Relaxed structures: TaNi6Cu5

Films of TaNi6Cu5 with (001) faces were cut to different thicknesses. Each has the bulk's composition, and bare surfaces. Indices refer to the conventional cell of the ordered crystal (P2/m). On the tetragonal axes of the simpler crystal in which Cu and Ta aren't told apart, (001) is of the type {101}. The in-plane lattice was held at the bulk's, and all atoms relaxed.

TaNi6Cu5 (P2/m), relaxed in r2SCAN+rVV10:
{"group": "P2/m", "cell": {"a": 4.26, "b": 5.192, "c": 6.134, "beta": 94.36}, "sites": [["Cu", "1b", 0, 0.5, 0], ["Cu", "2m", 0.3493, 0, 0.6637], ["Cu", "2n", 0.3433, 0.5, 0.6677], ["Ni", "2j", 0.5, 0.2575, 0], ["Ni", "4o", 0.1546, 0.2528, 0.3354], ["Ta", "1a", 0, 0, 0]]}

The (001) surface of TaNi6Cu5 (P2/m), 6.1 Å film, relaxed in r2SCAN:
12
Lattice="4.2804 0 0 0 5.2047 0 0 0 17.1178" pbc="T T F"
Cu 3.065 0 6.466
Cu 3.134 2.602 6.54
Ni 0.963 1.306 6.56
Ni 0.963 3.899 6.56
Ta 0.424 0 8.559
Ni 2.564 1.331 8.559
Cu 0.424 2.602 8.559
Ni 2.564 3.874 8.559
Ni 4.166 1.306 10.557
Cu 1.995 2.602 10.578
Ni 4.166 3.899 10.557
Cu 2.064 0 10.652

The (001) surface of TaNi6Cu5 (P2/m), 6.1 Å film, relaxed in PBEsol:
12
Lattice="4.271 0 0 0 5.1821 0 0 0 17.1178" pbc="T T F"
Cu 3.076 0 6.471
Cu 3.142 2.591 6.541
Ni 0.977 1.3 6.564
Ni 0.977 3.882 6.564
Ta 0.423 0 8.559
Ni 2.559 1.327 8.559
Cu 0.423 2.591 8.559
Ni 2.559 3.855 8.559
Cu 2.041 0 10.647
Ni 4.141 1.3 10.554
Cu 1.976 2.591 10.577
Ni 4.141 3.882 10.554

The (001) surface of TaNi6Cu5 (P2/m), 6.1 Å film, relaxed in r2SCAN+rVV10:
12
Lattice="4.2621 0 0 0 5.1881 0 0 0 17.1178" pbc="T T F"
Cu 3.052 0 6.47
Cu 3.119 2.594 6.542
Ni 0.959 1.303 6.562
Ni 0.959 3.885 6.562
Ta 0.422 0 8.559
Ni 2.554 1.329 8.559
Cu 0.422 2.594 8.559
Ni 2.554 3.86 8.559
Cu 2.055 0 10.648
Ni 4.149 1.303 10.556
Cu 1.988 2.594 10.576
Ni 4.149 3.885 10.556

The (001) surface of TaNi6Cu5 (P2/m), 12.2 Å film, relaxed in r2SCAN:
24
Lattice="4.2804 0 0 0 5.2047 0 0 0 23.2417" pbc="T T F"
Cu 3.06 0 6.442
Cu 3.139 2.602 6.525
Ni 0.958 1.313 6.562
Ni 0.958 3.891 6.562
Ta 0.413 0 8.539
Ni 2.571 1.332 8.529
Ni 2.571 3.873 8.529
Cu 0.423 2.602 8.593
Cu 2.062 0 10.607
Ni 4.18 1.314 10.618
Cu 2.04 2.602 10.58
Ni 4.18 3.891 10.618
Cu 3.491 0 12.635
Ni 1.373 1.314 12.624
Ni 1.373 3.891 12.624
Cu 3.514 2.602 12.662
Cu 0.85 2.602 14.649
Ta 0.86 0 14.703
Ni 2.982 1.332 14.713
Ni 2.982 3.873 14.713
Ni 0.314 1.313 16.68
Cu 2.415 2.602 16.717
Ni 0.314 3.891 16.68
Cu 2.494 0 16.799

The (001) surface of TaNi6Cu5 (P2/m), 12.2 Å film, relaxed in PBEsol:
24
Lattice="4.271 0 0 0 5.1821 0 0 0 23.2417" pbc="T T F"
Cu 3.08 0 6.456
Cu 3.155 2.591 6.536
Ni 0.982 1.308 6.571
Ni 0.982 3.874 6.571
Ta 0.424 0 8.545
Ni 2.575 1.328 8.54
Ni 2.575 3.855 8.54
Cu 0.432 2.591 8.599
Cu 2.055 0 10.61
Ni 4.17 1.308 10.62
Cu 2.034 2.591 10.585
Ni 4.17 3.874 10.62
Cu 3.486 0 12.632
Ni 1.371 1.308 12.622
Ni 1.371 3.874 12.622
Cu 3.507 2.591 12.656
Cu 0.838 2.591 14.643
Ta 0.846 0 14.697
Ni 2.966 1.328 14.702
Ni 2.966 3.855 14.702
Ni 0.288 1.308 16.671
Cu 2.386 2.591 16.705
Ni 0.288 3.874 16.671
Cu 2.461 0 16.785

The (001) surface of TaNi6Cu5 (P2/m), 12.2 Å film, relaxed in r2SCAN+rVV10:
24
Lattice="4.2621 0 0 0 5.1881 0 0 0 23.2417" pbc="T T F"
Cu 3.042 0 6.457
Cu 3.12 2.594 6.538
Ni 0.95 1.311 6.573
Ni 0.95 3.877 6.573
Ta 0.408 0 8.548
Ni 2.556 1.33 8.54
Ni 2.556 3.858 8.54
Cu 0.418 2.594 8.603
Cu 2.051 0 10.61
Ni 4.159 1.31 10.623
Cu 2.029 2.594 10.584
Ni 4.159 3.878 10.623
Cu 3.479 0 12.632
Ni 1.37 1.31 12.618
Ni 1.37 3.878 12.618
Cu 3.501 2.594 12.658
Cu 0.85 2.594 14.639
Ta 0.859 0 14.693
Ni 2.973 1.33 14.701
Ni 2.973 3.858 14.701
Ni 0.317 1.311 16.669
Cu 2.41 2.594 16.704
Ni 0.317 3.877 16.669
Cu 2.487 0 16.785

The (001) surface of TaNi6Cu5 (P2/m), 18.4 Å film, relaxed in r2SCAN:
36
Lattice="4.2804 0 0 0 5.2047 0 0 0 29.3656" pbc="T T F"
Cu 3.057 0 6.431
Ni 0.956 1.312 6.549
Cu 3.135 2.602 6.519
Ni 0.956 3.893 6.549
Ta 0.415 0 8.523
Ni 2.571 1.331 8.524
Ni 2.571 3.873 8.524
Cu 0.423 2.602 8.584
Cu 2.049 0 10.602
Ni 4.171 1.308 10.605
Cu 2.029 2.602 10.573
Ni 4.171 3.897 10.605
Cu 3.481 0 12.62
Ni 1.362 1.319 12.623
Cu 3.513 2.602 12.642
Ni 1.362 3.886 12.623
Ta 0.849 0 14.683
Ni 2.989 1.338 14.683
Cu 0.849 2.602 14.683
Ni 2.989 3.867 14.683
Cu 2.496 0 16.745
Ni 0.335 1.319 16.742
Cu 2.464 2.602 16.723
Ni 0.335 3.886 16.742
Cu 3.928 0 18.763
Ni 1.807 1.308 18.76
Cu 3.949 2.602 18.792
Ni 1.807 3.897 18.76
Ta 1.282 0 20.842
Ni 3.407 1.331 20.842
Cu 1.274 2.602 20.782
Ni 3.407 3.873 20.842
Ni 0.742 1.312 22.817
Cu 2.842 2.602 22.846
Ni 0.742 3.893 22.817
Cu 2.921 0 22.934

The (001) surface of TaNi6Cu5 (P2/m), 18.4 Å film, relaxed in PBEsol:
36
Lattice="4.271 0 0 0 5.1821 0 0 0 29.3656" pbc="T T F"
Cu 3.074 0 6.453
Cu 3.149 2.591 6.537
Ni 0.976 1.306 6.566
Ni 0.976 3.876 6.566
Ta 0.424 0 8.538
Ni 2.573 1.327 8.542
Ni 2.573 3.855 8.542
Cu 0.43 2.591 8.598
Cu 2.044 0 10.612
Ni 4.163 1.303 10.615
Cu 2.026 2.591 10.585
Ni 4.163 3.879 10.615
Cu 3.481 0 12.626
Ni 1.365 1.313 12.628
Cu 3.511 2.591 12.647
Ni 1.365 3.869 12.628
Ta 0.847 0 14.683
Ni 2.982 1.333 14.683
Cu 0.847 2.591 14.683
Ni 2.982 3.849 14.683
Cu 2.483 0 16.74
Ni 0.328 1.313 16.737
Cu 2.454 2.591 16.719
Ni 0.328 3.869 16.737
Cu 3.92 0 18.754
Ni 1.802 1.303 18.75
Cu 3.939 2.591 18.78
Ni 1.802 3.879 18.75
Ta 1.27 0 20.827
Ni 3.392 1.327 20.824
Cu 1.263 2.591 20.768
Ni 3.392 3.855 20.824
Ni 0.718 1.306 22.8
Cu 2.815 2.591 22.829
Ni 0.718 3.876 22.8
Cu 2.89 0 22.912

The (001) surface of TaNi6Cu5 (P2/m), 18.4 Å film, relaxed in r2SCAN+rVV10:
36
Lattice="4.2621 0 0 0 5.1881 0 0 0 29.3656" pbc="T T F"
Cu 3.038 0 6.457
Cu 3.115 2.594 6.543
Ni 0.946 1.309 6.571
Ni 0.946 3.879 6.571
Ta 0.408 0 8.545
Ni 2.554 1.329 8.546
Ni 2.554 3.859 8.546
Cu 0.416 2.594 8.605
Cu 2.036 0 10.617
Ni 4.148 1.305 10.622
Cu 2.016 2.594 10.588
Ni 4.148 3.883 10.622
Cu 3.465 0 12.628
Ni 1.356 1.316 12.629
Ni 1.356 3.872 12.629
Cu 3.498 2.594 12.65
Ta 0.845 0 14.683
Ni 2.976 1.335 14.683
Cu 0.845 2.594 14.683
Ni 2.976 3.853 14.683
Cu 2.487 0 16.738
Ni 0.334 1.316 16.737
Cu 2.454 2.594 16.716
Ni 0.334 3.872 16.737
Cu 3.916 0 18.749
Ni 1.804 1.305 18.744
Ni 1.804 3.883 18.744
Cu 3.936 2.594 18.777
Ta 1.282 0 20.821
Ni 3.398 1.329 20.819
Cu 1.274 2.594 20.76
Ni 3.398 3.859 20.819
Ni 0.744 1.309 22.794
Cu 2.837 2.594 22.822
Ni 0.744 3.879 22.794
Cu 2.914 0 22.909
